Relaxed structures: Fe2Co3Ni3

In Fe2Co3Ni3, every Co atom was replaced by Mn, Ru or Pt. Each began in the structure of Fe2Co3Ni3, and the atoms and the lattice relaxed within its symmetry.

Fe2Ru3Ni3 (Pmmm), held on the lattice of Fe2Co3Ni3, spin-polarized, relaxed in PBEsol:
{"group": "Pmmm", "cell": {"a": 3.471, "b": 3.484, "c": 7.011}, "sites": [["Fe", "2q", 0, 0, 0.254], ["Ni", "1b", 0.5, 0, 0], ["Ni", "1d", 0.5, 0, 0.5], ["Ni", "1g", 0, 0.5, 0.5], ["Ru", "1e", 0, 0.5, 0], ["Ru", "2t", 0.5, 0.5, 0.2549]]}
